Relaxed structures: MgCd4S2Se3

One point defect at a time was put into MgCd4S2Se3: S vacancy (next to 4 Cd); H interstitial. The perfect cell has 30 atoms. Its lattice was held, and the atoms relaxed.

MgCd4S2Se3 (Cm), relaxed in HSE06:
{"group": "Cm", "cell": {"a": 7.342, "b": 4.239, "c": 17.522, "beta": 98.03}, "sites": [["Cd", "2a", 0.0965, 0.5, 0.7893], ["Cd", "2a", 0.2999, 0.5, 0.3999], ["Cd", "2a", 0.4025, 0, 0.2074], ["Cd", "2a", 0.4995, 0.5, 0.9985], ["Mg", "2a", 0.2014, 0, 0.6042], ["S", "2a", 0.0474, 0.5, 0.6423], ["S", "2a", 0.2511, 0.5, 0.2531], ["Se", "2a", 0.1519, 0, 0.4557], ["Se", "2a", 0.3513, 0, 0.054], ["Se", "2a", 0.4485, 0.5, 0.8455]]}

A neutral S vacancy (next to 4 Cd) in MgCd4S2Se3 (Cm), 30-atom cell, relaxed in HSE06:
29
Lattice="6.3581 -3.6708 0 0 -7.3417 0 0 2.4472 -17.3498" pbc="T T T"
Cd 1.999 -1.295 -17.314
Se 4.234 -4.882 -14.756
Se 0.018 -4.9 -14.739
Se 2.121 -1.23 -14.671
Cd 2.139 -6.105 -13.69
Cd 6.338 -6.116 -13.703
Cd 4.271 -2.451 -13.698
S 2.21 -6.096 -11.124
S 0.056 -2.389 -11.132
S 4.301 -2.417 -11.132
Mg 4.346 -7.323 -10.38
Mg 2.168 -3.642 -10.444
Mg 0.075 0.077 -10.385
Se 2.163 -3.645 -7.863
Se 4.487 -7.348 -7.766
Se 0.121 0.214 -7.77
Cd 4.354 -4.82 -7.002
Cd 2.242 -1.162 -6.998
Cd 0.209 -4.776 -6.342
S 4.216 -5.009 -4.43
S 2.014 -1.19 -4.427
Cd 1.8 -5.905 -3.876
Cd 0.027 -2.825 -3.874
Cd 3.736 -2.743 -3.465
Se 6.31 -6.211 -1.135
Se 2.012 -6.116 -1.138
Se 4.166 -2.494 -0.914
Cd 4.147 -7.305 -0.098
Cd 6.348 -3.77 -0.082

A neutral S vacancy (next to 4 Cd) in MgCd4S2Se3 (Cm), 30-atom cell, relaxed in PBEsol (doubtful: it relaxed to a cell whose proportions differ from the given one's by over 8%):
29
Lattice="6.3056 -3.6405 -0.0006 -0.0001 -7.281 0.0006 0.0023 2.4283 -17.1806" pbc="T T T"
Cd 1.981 -1.285 -17.157
Se 0.022 -4.859 -14.606
Se 4.198 -4.838 -14.627
Se 2.104 -1.221 -14.537
Cd 2.125 -6.056 -13.561
Cd 6.283 -6.064 -13.578
Cd 4.238 -2.43 -13.57
S 2.199 -6.048 -11.018
S 0.056 -2.363 -11.03
S 4.267 -2.397 -11.028
Mg 4.315 -7.263 -10.271
Mg 2.151 -3.611 -10.346
Mg 0.077 0.079 -10.278
Se 2.135 -3.62 -7.763
Se 4.481 -7.292 -7.656
Se 0.131 0.243 -7.661
Cd 4.327 -4.771 -6.925
Cd 2.235 -1.148 -6.92
Cd 0.219 -4.73 -6.206
S 4.18 -4.985 -4.381
S 1.983 -1.173 -4.377
Cd 1.765 -5.838 -3.862
Cd 0.033 -2.828 -3.86
Cd 3.685 -2.733 -3.432
Se 1.989 -6.063 -1.152
Se 6.257 -6.163 -1.15
Se 4.133 -2.473 -0.901
Cd 4.107 -7.237 -0.113
Cd 6.299 -3.746 -0.093

A neutral S vacancy (next to 4 Cd) in MgCd4S2Se3 (Cm), 30-atom cell, relaxed in r2SCAN:
29
Lattice="6.347 -3.6644 0 0 -7.3289 0 0 2.443 -17.3378" pbc="T T T"
Cd 1.995 -1.293 -17.306
Se 4.231 -4.869 -14.756
Se 0.024 -4.889 -14.736
Se 2.121 -1.225 -14.665
Cd 2.142 -6.091 -13.678
Cd 6.328 -6.103 -13.693
Cd 4.269 -2.445 -13.686
S 2.211 -6.085 -11.111
S 0.058 -2.381 -11.121
S 4.295 -2.412 -11.119
Mg 4.342 -7.31 -10.366
Mg 2.166 -3.635 -10.43
Mg 0.077 0.079 -10.371
Se 4.489 -7.339 -7.752
Se 2.148 -3.646 -7.849
Se 0.122 0.225 -7.756
Cd 4.347 -4.81 -6.991
Cd 2.24 -1.161 -6.987
Cd 0.204 -4.771 -6.297
S 4.204 -5.013 -4.423
S 1.998 -1.186 -4.419
Cd 1.763 -5.877 -3.895
Cd 0.026 -2.859 -3.893
Cd 3.721 -2.743 -3.462
Se 6.304 -6.2 -1.156
Se 2.009 -6.1 -1.159
Se 4.165 -2.487 -0.913
Cd 4.141 -7.282 -0.108
Cd 6.346 -3.767 -0.088
